Relaxed structures: Li2Zn2AsP

A uniaxial stress strained Li2Zn2AsP along [100]. Positive strain is tensile. Indices refer to the conventional cell of the ordered crystal (Cm). On the hexagonal axes of the simpler crystal in which P and As aren't told apart, [100] is of the type <10-12>. The atoms and the rest of the lattice relaxed, so that the only stress is the imposed one.

Li2Zn2AsP (Cm), relaxed in r2SCAN:
{"group": "Cm", "cell": {"a": 14.981, "b": 4.065, "c": 7.039, "beta": 118.02}, "sites": [["As", "2a", 0.1597, 0, 0.8267], ["As", "2a", 0.4132, 0.5, 0.2459], ["Li", "2a", 0.0016, 0.5, 0.508], ["Li", "2a", 0.2435, 0.5, 0.744], ["Li", "2a", 0.2496, 0, 0.2491], ["Li", "2a", 0.4907, 0.5, 0.9839], ["P", "2a", 0.1657, 0.5, 0.3328], ["P", "2a", 0.4124, 0, 0.746], ["Zn", "2a", 0.1017, 0.5, 0.9464], ["Zn", "2a", 0.1064, 0, 0.4292], ["Zn", "2a", 0.3537, 0.5, 0.5264], ["Zn", "2a", 0.3541, 0, 0.0139]]}

Li2Zn2AsP (Cm), -1.2% uniaxial strain along [100], relaxed in r2SCAN:
{"group": "Cm", "cell": {"a": 14.802, "b": 4.074, "c": 7.027, "beta": 117.58}, "sites": [["As", "2a", 0.1592, 0, 0.827], ["As", "2a", 0.4127, 0.5, 0.245], ["Li", "2a", 0.0023, 0.5, 0.5072], ["Li", "2a", 0.2442, 0.5, 0.745], ["Li", "2a", 0.2501, 0, 0.2498], ["Li", "2a", 0.4912, 0.5, 0.9823], ["P", "2a", 0.1652, 0.5, 0.3332], ["P", "2a", 0.4119, 0, 0.7452], ["Zn", "2a", 0.1017, 0.5, 0.9472], ["Zn", "2a", 0.1062, 0, 0.4297], ["Zn", "2a", 0.3535, 0.5, 0.5264], ["Zn", "2a", 0.3539, 0, 0.0141]]}

Li2Zn2AsP (Cm), -1.2% uniaxial strain along [100], relaxed in PBEsol:
{"group": "Cm", "cell": {"a": 14.661, "b": 4.057, "c": 6.991, "beta": 117.73}, "sites": [["As", "2a", 0.1573, 0, 0.8249], ["As", "2a", 0.4109, 0.5, 0.2433], ["Li", "2a", 0.0047, 0.5, 0.5092], ["Li", "2a", 0.2465, 0.5, 0.7478], ["Li", "2a", 0.2522, 0, 0.2524], ["Li", "2a", 0.4931, 0.5, 0.9844], ["P", "2a", 0.1638, 0.5, 0.332], ["P", "2a", 0.4104, 0, 0.7432], ["Zn", "2a", 0.1011, 0.5, 0.947], ["Zn", "2a", 0.1058, 0, 0.4287], ["Zn", "2a", 0.3532, 0.5, 0.5265], ["Zn", "2a", 0.3532, 0, 0.0129]]}

Li2Zn2AsP (Cm), +1.2% uniaxial strain along [100], relaxed in r2SCAN:
{"group": "Cm", "cell": {"a": 15.002, "b": 4.058, "c": 7.051, "beta": 117.3}, "sites": [["As", "2a", 0.1602, 0, 0.4939], ["As", "2a", 0.4137, 0.5, 0.5808], ["Li", "2a", 0.0009, 0.5, 0.4932], ["Li", "2a", 0.2428, 0.5, 0.7424], ["Li", "2a", 0.249, 0, 0.2494], ["Li", "2a", 0.4901, 0.5, 0.9952], ["P", "2a", 0.1662, 0.5, 0.9999], ["P", "2a", 0.4128, 0, 0.0791], ["Zn", "2a", 0.1019, 0.5, 0.258], ["Zn", "2a", 0.1066, 0, 0.7843], ["Zn", "2a", 0.3538, 0.5, 0.1813], ["Zn", "2a", 0.3542, 0, 0.6948]]}

Li2Zn2AsP (Cm), +1.2% uniaxial strain along [100], relaxed in PBEsol:
{"group": "Cm", "cell": {"a": 14.858, "b": 4.039, "c": 7.015, "beta": 117.44}, "sites": [["As", "2a", 0.1583, 0, 0.4918], ["As", "2a", 0.4119, 0.5, 0.5787], ["Li", "2a", 0.0036, 0.5, 0.4966], ["Li", "2a", 0.2453, 0.5, 0.7449], ["Li", "2a", 0.2514, 0, 0.2517], ["Li", "2a", 0.4922, 0.5, 0.9974], ["P", "2a", 0.1647, 0.5, 0.998], ["P", "2a", 0.4112, 0, 0.0776], ["Zn", "2a", 0.101, 0.5, 0.2566], ["Zn", "2a", 0.106, 0, 0.784], ["Zn", "2a", 0.3532, 0.5, 0.1803], ["Zn", "2a", 0.3534, 0, 0.6944]]}

Li2Zn2AsP (Cm), +2.4% uniaxial strain along [100], relaxed in r2SCAN:
{"group": "Cm", "cell": {"a": 15.023, "b": 4.052, "c": 7.062, "beta": 116.57}, "sites": [["As", "2a", 0.0858, 0, 0.4187], ["As", "2a", 0.3393, 0.5, 0.5052], ["Li", "2a", 0.0105, 0, 0.0069], ["Li", "2a", 0.2517, 0.5, 0.7517], ["Li", "2a", 0.2579, 0, 0.2586], ["Li", "2a", 0.4998, 0, 0.5085], ["P", "2a", 0.0868, 0.5, 0.9203], ["P", "2a", 0.3333, 0, 0.9991], ["Zn", "2a", 0.1455, 0.5, 0.3044], ["Zn", "2a", 0.1461, 0, 0.8183], ["Zn", "2a", 0.3932, 0.5, 0.215], ["Zn", "2a", 0.398, 0, 0.7412]]}

Li2Zn2AsP (Cm), +2.4% uniaxial strain along [100], relaxed in PBEsol:
{"group": "Cm", "cell": {"a": 14.88, "b": 4.032, "c": 7.026, "beta": 116.71}, "sites": [["As", "2a", 0.1587, 0, 0.4927], ["As", "2a", 0.4124, 0.5, 0.5791], ["Li", "2a", 0.003, 0.5, 0.4952], ["Li", "2a", 0.2447, 0.5, 0.7443], ["Li", "2a", 0.2509, 0, 0.2511], ["Li", "2a", 0.4917, 0.5, 0.9955], ["P", "2a", 0.1651, 0.5, 0.9989], ["P", "2a", 0.4115, 0, 0.078], ["Zn", "2a", 0.1011, 0.5, 0.2572], ["Zn", "2a", 0.1062, 0, 0.7846], ["Zn", "2a", 0.3533, 0.5, 0.1806], ["Zn", "2a", 0.3536, 0, 0.6951]]}

Li2Zn2AsP (Cm), +2.4% uniaxial strain along [100], other dimensions held, relaxed in r2SCAN:
{"group": "Cm", "cell": {"a": 15.095, "b": 4.065, "c": 7.077, "beta": 116.83}, "sites": [["As", "2a", 0.0856, 0, 0.4184], ["As", "2a", 0.3391, 0.5, 0.5051], ["Li", "2a", 0.0001, 0.5, 0.5087], ["Li", "2a", 0.0109, 0, 0.0065], ["Li", "2a", 0.252, 0.5, 0.7519], ["Li", "2a", 0.2582, 0, 0.2586], ["P", "2a", 0.0866, 0.5, 0.9203], ["P", "2a", 0.3331, 0, 0.999], ["Zn", "2a", 0.1454, 0.5, 0.3046], ["Zn", "2a", 0.1459, 0, 0.8183], ["Zn", "2a", 0.3931, 0.5, 0.2151], ["Zn", "2a", 0.3978, 0, 0.7413]]}

Li2Zn2AsP (Cm), +2.4% uniaxial strain along [100], other dimensions held, relaxed in PBEsol:
{"group": "Cm", "cell": {"a": 14.95, "b": 4.047, "c": 7.041, "beta": 116.96}, "sites": [["As", "2a", 0.0875, 0, 0.4206], ["As", "2a", 0.3411, 0.5, 0.5074], ["Li", "2a", 0.0086, 0, 0.004], ["Li", "2a", 0.2494, 0.5, 0.7492], ["Li", "2a", 0.2555, 0, 0.2559], ["Li", "2a", 0.4972, 0, 0.5049], ["P", "2a", 0.0883, 0.5, 0.9219], ["P", "2a", 0.3347, 0, 0.0011], ["Zn", "2a", 0.1463, 0.5, 0.3051], ["Zn", "2a", 0.1466, 0, 0.8194], ["Zn", "2a", 0.3938, 0.5, 0.2155], ["Zn", "2a", 0.3987, 0, 0.7429]]}
